Relaxed structures: Cd2HgSSe2

In Cd2HgSSe2, one Se atom in 8 (next to 1 Cd and 3 Hg) was replaced by As, Sb or Te. All runs used one cell of 24 atoms, in which the atoms and the lattice relaxed.

Cd2HgSSe2 (P3m1), relaxed in r2SCAN (our DFT code):
{"group": "P3m1", "cell": {"a": 4.288, "c": 10.507}, "sites": [["Cd", "1b", "1/3", "2/3", 0.6756], ["Cd", "1c", "2/3", "1/3", 0.3346], ["Hg", "1a", 0, 0, 0.9899], ["S", "1a", 0, 0, 0.7457], ["Se", "1b", "1/3", "2/3", 0.4221], ["Se", "1c", "2/3", "1/3", 0.0821]]}

Cd2HgSSe2 (P3m1), relaxed in PBEsol (our DFT code):
{"group": "P3m1", "cell": {"a": 4.251, "c": 10.427}, "sites": [["Cd", "1b", "1/3", "2/3", 0.6756], ["Cd", "1c", "2/3", "1/3", 0.3345], ["Hg", "1a", 0, 0, 0.9896], ["S", "1a", 0, 0, 0.7459], ["Se", "1b", "1/3", "2/3", 0.4223], ["Se", "1c", "2/3", "1/3", 0.0821]]}

Cd2HgSSe2 (P3m1), relaxed in GAM (VASP):
{"group": "P3m1", "cell": {"a": 4.408, "c": 10.816}, "sites": [["Cd", "1b", "1/3", "2/3", 0.3244], ["Cd", "1c", "2/3", "1/3", 0.6646], ["Hg", "1a", 0, 0, 0.0106], ["S", "1a", 0, 0, 0.2547], ["Se", "1b", "1/3", "2/3", 0.5778], ["Se", "1c", "2/3", "1/3", 0.9179]]}

Cd2HgSSe2 (P3m1), relaxed in r2SCAN+D3(BJ)-ATM (our DFT code):
{"group": "P3m1", "cell": {"a": 4.27, "c": 10.464}, "sites": [["Cd", "1b", "1/3", "2/3", 0.3346], ["Cd", "1c", "2/3", "1/3", 0.6757], ["Hg", "1a", 0, 0, 0.9897], ["S", "1a", 0, 0, 0.7455], ["Se", "1b", "1/3", "2/3", 0.0822], ["Se", "1c", "2/3", "1/3", 0.4222]]}

Cd2HgSSe2 (P3m1), relaxed in HISS (our DFT code):
{"group": "P3m1", "cell": {"a": 4.264, "c": 10.45}, "sites": [["Cd", "1b", "1/3", "2/3", 0.3244], ["Cd", "1c", "2/3", "1/3", 0.666], ["Hg", "1a", 0, 0, 0.0095], ["S", "1a", 0, 0, 0.253], ["Se", "1b", "1/3", "2/3", 0.5781], ["Se", "1c", "2/3", "1/3", 0.919]]}

As substituting for Se (next to 1 Cd and 3 Hg) in Cd2HgSSe2 (P3m1), 1 in 8, spin-polarized, relaxed in r2SCAN (our DFT code):
{"group": "P3m1", "cell": {"a": 8.525, "c": 10.567}, "sites": [["As", "1a", 0, 0, 0.9016], ["Cd", "1a", 0, 0, 0.6527], ["Cd", "1b", "1/3", "2/3", 0.3259], ["Cd", "3d", 0.0018, 0.5009, 0.6718], ["Cd", "3d", 0.3396, 0.1698, 0.3246], ["Hg", "1c", "2/3", "1/3", 0.993], ["Hg", "3d", 0.1525, 0.3051, 0.0154], ["S", "1c", "2/3", "1/3", 0.2438], ["S", "3d", 0.1667, 0.3333, 0.2566], ["Se", "1b", "1/3", "2/3", 0.5787], ["Se", "3d", 0.0095, 0.5047, 0.9231], ["Se", "3d", 0.3392, 0.1696, 0.5765]]}

As substituting for Se (next to 1 Cd and 3 Hg) in Cd2HgSSe2 (P3m1), 1 in 8, spin-polarized, relaxed in PBEsol (our DFT code):
{"group": "P3m1", "cell": {"a": 8.45, "c": 10.483}, "sites": [["As", "1a", 0, 0, 0.9027], ["Cd", "1a", 0, 0, 0.6547], ["Cd", "1b", "1/3", "2/3", 0.3264], ["Cd", "3d", 0.0013, 0.5007, 0.6714], ["Cd", "3d", 0.3387, 0.1694, 0.3244], ["Hg", "1c", "2/3", "1/3", 0.9957], ["Hg", "3d", 0.1541, 0.3082, 0.0148], ["S", "1c", "2/3", "1/3", 0.2444], ["S", "3d", 0.1668, 0.3336, 0.2562], ["Se", "1b", "1/3", "2/3", 0.5788], ["Se", "3d", 0.0089, 0.5044, 0.9226], ["Se", "3d", 0.3387, 0.1693, 0.5763]]}

As substituting for Se (next to 1 Cd and 3 Hg) in Cd2HgSSe2 (P3m1), 1 in 8, spin-polarized, relaxed in GAM (VASP):
{"group": "P3m1", "cell": {"a": 8.774, "c": 10.893}, "sites": [["As", "1a", 0, 0, 0.9058], ["Cd", "1a", 0, 0, 0.6558], ["Cd", "1b", "1/3", "2/3", 0.3259], ["Cd", "3d", 0.0011, 0.5006, 0.6687], ["Cd", "3d", 0.3384, 0.1692, 0.3249], ["Hg", "1c", "2/3", "1/3", 0.9976], ["Hg", "3d", 0.155, 0.31, 0.0157], ["S", "1c", "2/3", "1/3", 0.2474], ["S", "3d", 0.1668, 0.3337, 0.257], ["Se", "1b", "1/3", "2/3", 0.5785], ["Se", "3d", 0.0065, 0.5032, 0.9205], ["Se", "3d", 0.3373, 0.1686, 0.5763]]}

As substituting for Se (next to 1 Cd and 3 Hg) in Cd2HgSSe2 (P3m1), 1 in 8, spin-polarized, relaxed in r2SCAN+D3(BJ)-ATM (our DFT code):
{"group": "P3m1", "cell": {"a": 8.488, "c": 10.522}, "sites": [["As", "1a", 0, 0, 0.9001], ["Cd", "1a", 0, 0, 0.6509], ["Cd", "1b", "1/3", "2/3", 0.3255], ["Cd", "3d", 0.0024, 0.5012, 0.6725], ["Cd", "3d", 0.3404, 0.1702, 0.3246], ["Hg", "1c", "2/3", "1/3", 0.9912], ["Hg", "3d", 0.1518, 0.3037, 0.016], ["S", "1c", "2/3", "1/3", 0.2427], ["S", "3d", 0.1665, 0.3331, 0.2571], ["Se", "1b", "1/3", "2/3", 0.5783], ["Se", "3d", 0.0105, 0.5053, 0.9237], ["Se", "3d", 0.34, 0.17, 0.5765]]}

Sb substituting for Se (next to 1 Cd and 3 Hg) in Cd2HgSSe2 (P3m1), 1 in 8, spin-polarized, relaxed in r2SCAN (our DFT code):
{"group": "P3m1", "cell": {"a": 8.558, "c": 10.665}, "sites": [["Cd", "1a", 0, 0, 0.6363], ["Cd", "1b", "1/3", "2/3", 0.3329], ["Cd", "3d", 0.001, 0.5005, 0.6718], ["Cd", "3d", 0.3422, 0.1711, 0.323], ["Hg", "1c", "2/3", "1/3", 0.991], ["Hg", "3d", 0.1588, 0.3177, 0.0224], ["S", "1c", "2/3", "1/3", 0.2403], ["S", "3d", 0.1677, 0.3354, 0.2611], ["Sb", "1a", 0, 0, 0.8978], ["Se", "1b", "1/3", "2/3", 0.5826], ["Se", "3d", 0.0086, 0.5043, 0.9217], ["Se", "3d", 0.3431, 0.1716, 0.573]]}

Sb substituting for Se (next to 1 Cd and 3 Hg) in Cd2HgSSe2 (P3m1), 1 in 8, spin-polarized, relaxed in PBEsol (our DFT code):
{"group": "P3m1", "cell": {"a": 8.478, "c": 10.594}, "sites": [["Cd", "1a", 0, 0, 0.6387], ["Cd", "1b", "1/3", "2/3", 0.3331], ["Cd", "3d", 0.0006, 0.5003, 0.671], ["Cd", "3d", 0.3411, 0.1706, 0.3231], ["Hg", "1c", "2/3", "1/3", 0.9955], ["Hg", "3d", 0.1613, 0.3226, 0.0224], ["S", "1c", "2/3", "1/3", 0.241], ["S", "3d", 0.1677, 0.3355, 0.2603], ["Sb", "1a", 0, 0, 0.8991], ["Se", "1b", "1/3", "2/3", 0.5823], ["Se", "3d", 0.0076, 0.5038, 0.9207], ["Se", "3d", 0.3425, 0.1713, 0.5726]]}

Sb substituting for Se (next to 1 Cd and 3 Hg) in Cd2HgSSe2 (P3m1), 1 in 8, spin-polarized, relaxed in GAM (VASP):
{"group": "P3m1", "cell": {"a": 8.813, "c": 11.002}, "sites": [["Cd", "1a", 0, 0, 0.6436], ["Cd", "1b", "1/3", "2/3", 0.3312], ["Cd", "3d", 0.0004, 0.5002, 0.6679], ["Cd", "3d", 0.3398, 0.1699, 0.3237], ["Hg", "1c", "2/3", "1/3", 0.9996], ["Hg", "3d", 0.1627, 0.3255, 0.0217], ["S", "1c", "2/3", "1/3", 0.2456], ["S", "3d", 0.1679, 0.3357, 0.2598], ["Sb", "1a", 0, 0, 0.9041], ["Se", "1b", "1/3", "2/3", 0.5811], ["Se", "3d", 0.0046, 0.5023, 0.919], ["Se", "3d", 0.34, 0.17, 0.5729]]}

Sb substituting for Se (next to 1 Cd and 3 Hg) in Cd2HgSSe2 (P3m1), 1 in 8, spin-polarized, relaxed in r2SCAN+D3(BJ)-ATM (our DFT code):
{"group": "P3m1", "cell": {"a": 8.518, "c": 10.621}, "sites": [["Cd", "1a", 0, 0, 0.6338], ["Cd", "1b", "1/3", "2/3", 0.3326], ["Cd", "3d", 0.0015, 0.5008, 0.6727], ["Cd", "3d", 0.3432, 0.1716, 0.323], ["Hg", "1c", "2/3", "1/3", 0.9888], ["Hg", "3d", 0.158, 0.316, 0.0234], ["S", "1c", "2/3", "1/3", 0.2388], ["S", "3d", 0.1675, 0.335, 0.2617], ["Sb", "1a", 0, 0, 0.8958], ["Se", "1b", "1/3", "2/3", 0.5823], ["Se", "3d", 0.0098, 0.5049, 0.9223], ["Se", "3d", 0.3441, 0.172, 0.5729]]}

Te substituting for Se (next to 1 Cd and 3 Hg) in Cd2HgSSe2 (P3m1), 1 in 8, relaxed in r2SCAN (our DFT code):
{"group": "P3m1", "cell": {"a": 8.619, "c": 10.571}, "sites": [["Cd", "1a", 0, 0, 0.6449], ["Cd", "1b", "1/3", "2/3", 0.3301], ["Cd", "3d", 0.0005, 0.5003, 0.6676], ["Cd", "3d", 0.337, 0.1685, 0.3225], ["Hg", "1c", "2/3", "1/3", 0.004], ["Hg", "3d", 0.17, 0.3401, 0.0168], ["S", "1c", "2/3", "1/3", 0.249], ["S", "3d", 0.1676, 0.3352, 0.2588], ["Se", "1b", "1/3", "2/3", 0.5818], ["Se", "3d", 0.0017, 0.5008, 0.919], ["Se", "3d", 0.339, 0.1695, 0.5748], ["Te", "1a", 0, 0, 0.9119]]}

Te substituting for Se (next to 1 Cd and 3 Hg) in Cd2HgSSe2 (P3m1), 1 in 8, relaxed in PBEsol (our DFT code):
{"group": "P3m1", "cell": {"a": 8.543, "c": 10.492}, "sites": [["Cd", "1a", 0, 0, 0.6456], ["Cd", "1b", "1/3", "2/3", 0.3299], ["Cd", "3d", 0.0005, 0.5003, 0.6674], ["Cd", "3d", 0.3367, 0.1683, 0.3226], ["Hg", "1c", "2/3", "1/3", 0.0055], ["Hg", "3d", 0.1705, 0.3411, 0.017], ["S", "1c", "2/3", "1/3", 0.2492], ["S", "3d", 0.1676, 0.3351, 0.2584], ["Se", "1b", "1/3", "2/3", 0.5815], ["Se", "3d", 0.0013, 0.5007, 0.9187], ["Se", "3d", 0.3389, 0.1694, 0.5748], ["Te", "1a", 0, 0, 0.9119]]}

Te substituting for Se (next to 1 Cd and 3 Hg) in Cd2HgSSe2 (P3m1), 1 in 8, relaxed in GAM (VASP):
{"group": "P3m1", "cell": {"a": 8.863, "c": 10.896}, "sites": [["Cd", "1a", 0, 0, 0.6484], ["Cd", "1b", "1/3", "2/3", 0.3301], ["Cd", "3d", 0.0002, 0.5001, 0.6651], ["Cd", "3d", 0.3363, 0.1682, 0.3233], ["Hg", "1c", "2/3", "1/3", 0.0066], ["Hg", "3d", 0.1707, 0.3415, 0.0169], ["S", "1c", "2/3", "1/3", 0.2508], ["S", "3d", 0.1677, 0.3354, 0.2583], ["Se", "1b", "1/3", "2/3", 0.5811], ["Se", "3d", 0.0009, 0.5005, 0.9176], ["Se", "3d", 0.3372, 0.1686, 0.5748], ["Te", "1a", 0, 0, 0.9149]]}

Te substituting for Se (next to 1 Cd and 3 Hg) in Cd2HgSSe2 (P3m1), 1 in 8, relaxed in r2SCAN+D3(BJ)-ATM (our DFT code):
{"group": "P3m1", "cell": {"a": 8.582, "c": 10.526}, "sites": [["Cd", "1a", 0, 0, 0.644], ["Cd", "1b", "1/3", "2/3", 0.33], ["Cd", "3d", 0.0006, 0.5003, 0.6678], ["Cd", "3d", 0.3374, 0.1687, 0.3223], ["Hg", "1c", "2/3", "1/3", 0.0033], ["Hg", "3d", 0.1698, 0.3396, 0.0173], ["S", "1c", "2/3", "1/3", 0.2485], ["S", "3d", 0.1675, 0.3351, 0.2592], ["Se", "1b", "1/3", "2/3", 0.5817], ["Se", "3d", 0.0021, 0.501, 0.9191], ["Se", "3d", 0.3393, 0.1697, 0.5747], ["Te", "1a", 0, 0, 0.9112]]}

Te substituting for Se (next to 1 Cd and 3 Hg) in Cd2HgSSe2 (P3m1), 1 in 8, relaxed in HISS (our DFT code):
{"group": "P3m1", "cell": {"a": 8.573, "c": 10.51}, "sites": [["Cd", "1a", 0, 0, 0.6474], ["Cd", "1b", "1/3", "2/3", 0.3299], ["Cd", "3d", 0.0003, 0.5001, 0.6676], ["Cd", "3d", 0.3362, 0.1681, 0.3225], ["Hg", "1c", "2/3", "1/3", 0.0056], ["Hg", "3d", 0.1707, 0.3414, 0.0153], ["S", "1c", "2/3", "1/3", 0.2491], ["S", "3d", 0.1677, 0.3354, 0.257], ["Se", "1b", "1/3", "2/3", 0.582], ["Se", "3d", 0.0008, 0.5004, 0.9198], ["Se", "3d", 0.3382, 0.1691, 0.5752], ["Te", "1a", 0, 0, 0.9141]]}

Te substituting for Se (next to 1 Cd and 3 Hg) in Cd2HgSSe2 (P3m1), 1 in 8, relaxed in HSE06 (our DFT code):
{"group": "P3m1", "cell": {"a": 8.627, "c": 10.577}, "sites": [["Cd", "1a", 0, 0, 0.6473], ["Cd", "1b", "1/3", "2/3", 0.3299], ["Cd", "3d", 0.0004, 0.5002, 0.6674], ["Cd", "3d", 0.3362, 0.1681, 0.3228], ["Hg", "1c", "2/3", "1/3", 0.0057], ["Hg", "3d", 0.1707, 0.3413, 0.0152], ["S", "1c", "2/3", "1/3", 0.2494], ["S", "3d", 0.1677, 0.3353, 0.2571], ["Se", "1b", "1/3", "2/3", 0.5819], ["Se", "3d", 0.0007, 0.5004, 0.9195], ["Se", "3d", 0.3382, 0.1691, 0.5752], ["Te", "1a", 0, 0, 0.9139]]}
